TiW2AgAl5 (Fmm2)

This crystal was modelled from NbW2AgAl5 (C2; itself made from WAl2 by substitution) by replacing Nb by Ti.

r2SCAN: meta-GGA DFT (VASP), gave the structure
PBEsol: plane-wave DFT (VASP), relaxed for itself
MACE-MPA-0: machine-learned potential, relaxed for itself
MS1: meta-GGA DFT (VASP), relaxed for itself

Computing times, on virtual CPUs of a shared AMD EPYC server
Method | k-points | One run
r2SCAN (VASP) | 8×8×8 | not given
PBEsol (VASP) | 8×8×8 | not given
MS1 (VASP) | 8×8×8 | not given
MACE-MPA-0 | n/a | under 1 s on 1 CPU
PBEsol+DMFT (w2dynamics) | 8×8×8 | 11 min on 8 CPUs
One run is the wall time to compute the 9-atom cell from scratch, at fixed geometry with those k-points, plus any analysis of its bands, orbitals and charges, which differs between methods. DMFT's k-points and times are for primitive cells, which can have fewer atoms, and one run covers its bands and all the iterations of its loop.

Optical values are for the mean permittivity over polarisations, from direct transitions, broadened by 0.1 eV or more, and lack excitons, local fields and phonons. They have a k-mesh of their own (12×12×12), which can leave them a few per cent off. Free electrons have Gaussian fillings of 0.2 eV here, and an assumed damping of 0.1 eV. In tests on known metals, the reflectance of orange or red light was typically 5 points off, but up to 30 in coloured ones such as copper and gold. In tests on known crystals, the index and extinction at 193 nm were typically 0.1 off, and at times 0.6. MS1 is a meta-GGA “made simple”, with one fitted parameter. The density of states is a broadened average over interpolated bands, and can be 20% or more from the value at the Fermi level itself.

Property | r2SCAN | PBEsol | MACE-MPA-0 | MS1
Formation energy (eV/atom) | −0.030 | −0.025 | −0.080 | −0.045
Volume per atom (Å³) | 15.51 | 15.39 | 15.49 | 15.54
Reflectance at 589 nm (%) | 52.4 | 52.9 | n/a | 52.9
Refractive index at 589 nm | 3.69 | 3.57 | n/a | 3.59
Extinction coefficient at 193 nm | 2.79 | 2.96 | n/a | 2.95
Density of states at E_F (states/eV per atom) | 0.62 | 0.75 | n/a | 0.69

It has no band gap in r2SCAN, and the states at the Fermi level are mainly W d and Ti d. Dynamical mean-field theory (PBEsol+DMFT in w2dynamics; U = 3.7 eV and J = 0.57 eV on Ti d) describes the paramagnet at 600 K. Such results depend on U and J. The paramagnet is a Fermi liquid. It has a mass enhancement of 1.1 and no large unscreened d moment.

At 0 K, MACE-MPA-0 finds it unstable, with imaginary vibration at the zone centre (down to 40i cm⁻¹).

The crystal is orthorhombic (Fmm2). Its primitive cell in POSCAR format:
TiW2AgAl5
1.0
-4.4154 0.7545 2.1969
4.4154 0.7545 2.1969
0 5.6823 -4.4074
Al Ti Ag W
5 1 1 2
Direct
0.1014 0.222 0.8234
0.778 0.8986 0.1766
0.1338 0.8662 0.5
0.7821 0.5727 0.8548
0.4273 0.2179 0.1452
0.4494 0.5506 0.5
0.7763 0.2237 0.5
0.11 0.5583 0.1682
0.4417 0.89 0.8318